Computed properties of HfNb3Co8Al4 (Pm-3m)

HfNb3Co8Al4 was built from TiCo2Al (Fm-3m) by replacing 75% of the Ti by Nb in an ordered pattern, then replacing Ti by Hf.

PBEsol: plane-wave DFT (VASP), gave the structure
MACE-MPA-0: machine-learned potential, relaxed for itself
r2SCAN: meta-GGA DFT (VASP), at the PBEsol geometry

Computing times, on virtual CPUs of a shared Intel Xeon server
Method | k-points | One run
PBEsol (VASP) | 6×6×6 | not given
r2SCAN (VASP) | 6×6×6 | not given
MACE-MPA-0 | n/a | under 1 s on 1 CPU
PBEsol+DMFT (w2dynamics) | 6×6×6 | 13 min on 8 CPUs
One run is the wall time to compute the 16-atom cell from scratch, at fixed geometry with those k-points, plus any analysis of its bands, orbitals and charges, which differs between methods. DMFT's k-points and times are for primitive cells, which can have fewer atoms, and one run covers its bands and all the iterations of its loop.

The density of states is a broadened average over interpolated bands, and can be 20% or more from the value at the Fermi level itself. Bulk HfNb3Co8Al4 was computed with parallel spins. At its relaxed geometry under PBEsol, one antiparallel start ends about 50 meV per magnetic atom higher, and no other order was tried.

Property | PBEsol | MACE-MPA-0 | r2SCAN
Formation energy (eV/atom) | −0.484 | −0.461 | n/a
Spin moment per atom (μB) | 0.43 | n/a | 0.44
Volume per atom (Å³) | 12.88 | 13.15 | n/a
Bulk modulus (GPa) | n/a | 205 | n/a
Density of states within 0.4 eV of E_F (states/eV per atom) | 0.56 | n/a | 0.31

It has no band gap in PBEsol, and the states at the Fermi level are mainly Co d. Dynamical mean-field theory (PBEsol+DMFT in w2dynamics; U = 7.3 eV and J = 0.88 eV on Co d; U = 3 eV and J = 0.48 eV on Nb d) describes the paramagnet at 600 K. Such results depend on U and J. The paramagnet is a metal whose quasiparticles are damped, so its mass enhancement is rough. It has a mass enhancement of 1.9 and no large unscreened d moment.

At 0 K, MACE-MPA-0 finds no imaginary vibration at the zone centre.

The crystal is cubic (Pm-3m). Its primitive cell in POSCAR format:
HfNb3Co8Al4
1.0
0 0 5.907
5.907 0 0
0 5.907 0
Al Nb Hf Co
4 3 1 8
Direct
0.5 0.5 0.5
0.5 0 0
0 0.5 0
0 0 0.5
0 0 0
0 0.5 0.5
0.5 0 0.5
0.5 0.5 0
0.246 0.246 0.254
0.246 0.754 0.746
0.754 0.246 0.746
0.754 0.754 0.254
0.754 0.754 0.746
0.754 0.246 0.254
0.246 0.754 0.254
0.246 0.246 0.746